Relaxed structures: Ca4PdAg

One point defect at a time was put into Ca4PdAg: Pd vacancy; Ag-on-Pd antisite. The perfect cell has 24 atoms. Its lattice was held, and the atoms relaxed.

Ca4PdAg (P4/mmm), relaxed in r2SCAN (our DFT code):
{"group": "P4/mmm", "cell": {"a": 5.065, "c": 7.221}, "sites": [["Ag", "1d", 0.5, 0.5, 0.5], ["Ca", "4i", 0, 0.5, 0.2409], ["Pd", "1a", 0, 0, 0]]}

Ca4PdAg (P4/mmm), relaxed in PBEsol (our DFT code):
{"group": "P4/mmm", "cell": {"a": 5.011, "c": 7.141}, "sites": [["Ag", "1d", 0.5, 0.5, 0.5], ["Ca", "4i", 0, 0.5, 0.2409], ["Pd", "1a", 0, 0, 0]]}

Ca4PdAg (P4/mmm), relaxed in LDA (SIESTA):
{"group": "P4/mmm", "cell": {"a": 4.907, "c": 6.988}, "sites": [["Ag", "1d", 0.5, 0.5, 0.5], ["Ca", "4i", 0, 0.5, 0.2409], ["Pd", "1a", 0, 0, 0]]}

A neutral Pd vacancy in Ca4PdAg (P4/mmm), 24-atom cell, relaxed in r2SCAN (our DFT code):
{"group": "I-4m2", "cell": {"a": 10.13, "c": 14.442}, "sites": [["Ag", "8g", 0.2476, 0.2476, 0], ["Ca", "8i", 0, 0.2046, 0.3926], ["Ca", "8i", 0, 0.2206, 0.8824], ["Ca", "8i", 0, 0.2748, 0.6394], ["Ca", "8i", 0, 0.282, 0.145], ["Pd", "2d", 0, 0.5, 0.75], ["Pd", "4e", 0, 0, 0.2506]]}

A neutral Pd vacancy in Ca4PdAg (P4/mmm), 24-atom cell, relaxed in PBEsol (our DFT code):
{"group": "I-4m2", "cell": {"a": 10.022, "c": 14.282}, "sites": [["Ag", "8g", 0.2473, 0.2473, 0], ["Ca", "8i", 0, 0.2061, 0.3922], ["Ca", "8i", 0, 0.2237, 0.8811], ["Ca", "8i", 0, 0.273, 0.6386], ["Ca", "8i", 0, 0.2796, 0.1443], ["Pd", "2d", 0, 0.5, 0.75], ["Pd", "4e", 0, 0, 0.2505]]}

A neutral Pd vacancy in Ca4PdAg (P4/mmm), 24-atom cell, relaxed in LDA (SIESTA):
{"group": "I-4m2", "cell": {"a": 9.814, "c": 13.975}, "sites": [["Ag", "8g", 0.247, 0.247, 0], ["Ca", "8i", 0, 0.2024, 0.3933], ["Ca", "8i", 0, 0.2183, 0.8822], ["Ca", "8i", 0, 0.2758, 0.6382], ["Ca", "8i", 0, 0.2864, 0.1461], ["Pd", "2d", 0, 0.5, 0.75], ["Pd", "4e", 0, 0, 0.2508]]}

A neutral Ag-on-Pd antisite in Ca4PdAg (P4/mmm), 24-atom cell, relaxed in r2SCAN (our DFT code):
{"group": "I4/mmm", "cell": {"a": 10.13, "c": 14.442}, "sites": [["Ag", "2a", 0, 0, 0], ["Ag", "8f", 0.25, 0.25, 0.25], ["Ca", "16n", 0, 0.2477, 0.3802], ["Ca", "16n", 0, 0.2572, 0.1236], ["Pd", "2b", 0, 0, 0.5], ["Pd", "4c", 0, 0.5, 0]]}

A neutral Ag-on-Pd antisite in Ca4PdAg (P4/mmm), 24-atom cell, relaxed in PBEsol (our DFT code):
{"group": "I4/mmm", "cell": {"a": 10.022, "c": 14.282}, "sites": [["Ag", "2a", 0, 0, 0], ["Ag", "8f", 0.25, 0.25, 0.25], ["Ca", "16n", 0, 0.2478, 0.3802], ["Ca", "16n", 0, 0.257, 0.1235], ["Pd", "2b", 0, 0, 0.5], ["Pd", "4c", 0, 0.5, 0]]}

A neutral Ag-on-Pd antisite in Ca4PdAg (P4/mmm), 24-atom cell, relaxed in LDA (SIESTA):
{"group": "I4/mmm", "cell": {"a": 9.814, "c": 13.975}, "sites": [["Ag", "2a", 0, 0, 0], ["Ag", "8f", 0.25, 0.25, 0.25], ["Ca", "16n", 0, 0.2475, 0.3803], ["Ca", "16n", 0, 0.2574, 0.1237], ["Pd", "2b", 0, 0, 0.5], ["Pd", "4c", 0, 0.5, 0]]}
